Relaxed structures: HfTaSe3Te

One point defect at a time was put into HfTaSe3Te: Se vacancy (site 1 of 3); Se vacancy (site 3 of 3); Ta-on-Hf antisite. The perfect cell has 24 atoms. Its lattice was held, and the atoms relaxed.

A neutral Se vacancy (site 1 of 3) in HfTaSe3Te (P3m1), 24-atom cell, relaxed in r2SCAN+D3(BJ):
{"group": "P3m1", "cell": {"a": 7.341, "c": 12.772}, "sites": [["Hf", "1b", "1/3", "2/3", 0.0057], ["Hf", "3d", 0.3275, 0.1637, 0.0073], ["Se", "1a", 0, 0, 0.3665], ["Se", "1c", "2/3", "1/3", 0.1288], ["Se", "3d", 0.0009, 0.5005, 0.3667], ["Se", "3d", 0.1676, 0.3352, 0.1308], ["Se", "3d", 0.501, 0.0019, 0.8813], ["Ta", "1b", "1/3", "2/3", 0.4872], ["Ta", "3d", 0.3341, 0.167, 0.4853], ["Te", "1c", "2/3", "1/3", 0.6291], ["Te", "3d", 0.1658, 0.3315, 0.6298]]}

A neutral Se vacancy (site 1 of 3) in HfTaSe3Te (P3m1), 24-atom cell, relaxed in rVV10:
{"group": "P3m1", "cell": {"a": 7.437, "c": 12.791}, "sites": [["Hf", "1c", "2/3", "1/3", 0.0041], ["Hf", "3d", 0.1689, 0.3379, 0.0072], ["Se", "1a", 0, 0, 0.13], ["Se", "1b", "1/3", "2/3", 0.3645], ["Se", "3d", 0.3312, 0.1656, 0.8785], ["Se", "3d", 0.3345, 0.1673, 0.3646], ["Se", "3d", 0.5005, 0.0011, 0.1324], ["Ta", "1c", "2/3", "1/3", 0.4877], ["Ta", "3d", 0.1664, 0.3327, 0.4855], ["Te", "1a", 0, 0, 0.6318], ["Te", "3d", 0.0022, 0.5011, 0.6328]]}

A neutral Se vacancy (site 3 of 3) in HfTaSe3Te (P3m1), 24-atom cell, relaxed in r2SCAN+D3(BJ):
{"group": "P3m1", "cell": {"a": 7.341, "c": 12.772}, "sites": [["Hf", "1b", "1/3", "2/3", 0.0086], ["Hf", "3d", 0.3334, 0.1667, 0.0072], ["Se", "1a", 0, 0, 0.8818], ["Se", "1c", "2/3", "1/3", 0.1317], ["Se", "3d", 0.0005, 0.5003, 0.8829], ["Se", "3d", 0.166, 0.3321, 0.1325], ["Se", "3d", 0.5017, 0.0034, 0.3685], ["Ta", "1b", "1/3", "2/3", 0.4805], ["Ta", "3d", 0.3015, 0.1508, 0.4843], ["Te", "1c", "2/3", "1/3", 0.6133], ["Te", "3d", 0.1686, 0.3372, 0.6311]]}

A neutral Se vacancy (site 3 of 3) in HfTaSe3Te (P3m1), 24-atom cell, relaxed in rVV10:
{"group": "P3m1", "cell": {"a": 7.437, "c": 12.791}, "sites": [["Hf", "1c", "2/3", "1/3", 0.009], ["Hf", "3d", 0.1666, 0.3332, 0.0074], ["Se", "1a", 0, 0, 0.1338], ["Se", "1b", "1/3", "2/3", 0.8797], ["Se", "3d", 0.0015, 0.5008, 0.1349], ["Se", "3d", 0.329, 0.1645, 0.3672], ["Se", "3d", 0.3338, 0.1669, 0.881], ["Ta", "1c", "2/3", "1/3", 0.4789], ["Ta", "3d", 0.1879, 0.3757, 0.4829], ["Te", "1a", 0, 0, 0.6111], ["Te", "3d", 0.5025, 0.0049, 0.6342]]}

A neutral Ta-on-Hf antisite in HfTaSe3Te (P3m1), 24-atom cell, relaxed in r2SCAN+D3(BJ):
{"group": "P3m1", "cell": {"a": 7.341, "c": 12.772}, "sites": [["Hf", "3d", 0.0001, 0.5, 0.0062], ["Se", "1b", "1/3", "2/3", 0.1309], ["Se", "1c", "2/3", "1/3", 0.3664], ["Se", "1c", "2/3", "1/3", 0.8811], ["Se", "3d", 0.1632, 0.3264, 0.8822], ["Se", "3d", 0.1666, 0.3332, 0.3667], ["Se", "3d", 0.3263, 0.1631, 0.1299], ["Ta", "1a", 0, 0, 0.0062], ["Ta", "1a", 0, 0, 0.4857], ["Ta", "3d", 0.5, 0.0001, 0.4857], ["Te", "1b", "1/3", "2/3", 0.6296], ["Te", "3d", 0.3332, 0.1666, 0.6294]]}

A neutral Ta-on-Hf antisite in HfTaSe3Te (P3m1), 24-atom cell, relaxed in rVV10:
{"group": "P3m1", "cell": {"a": 7.437, "c": 12.791}, "sites": [["Hf", "3d", 0, 0.5, 0.0061], ["Se", "1b", "1/3", "2/3", 0.133], ["Se", "1c", "2/3", "1/3", 0.3639], ["Se", "1c", "2/3", "1/3", 0.8789], ["Se", "3d", 0.1634, 0.3267, 0.8799], ["Se", "3d", 0.1666, 0.3333, 0.3644], ["Se", "3d", 0.3266, 0.1633, 0.1321], ["Ta", "1a", 0, 0, 0.0061], ["Ta", "1a", 0, 0, 0.4856], ["Ta", "3d", 0.5002, 0.0004, 0.4856], ["Te", "1b", "1/3", "2/3", 0.632], ["Te", "3d", 0.3332, 0.1666, 0.632]]}
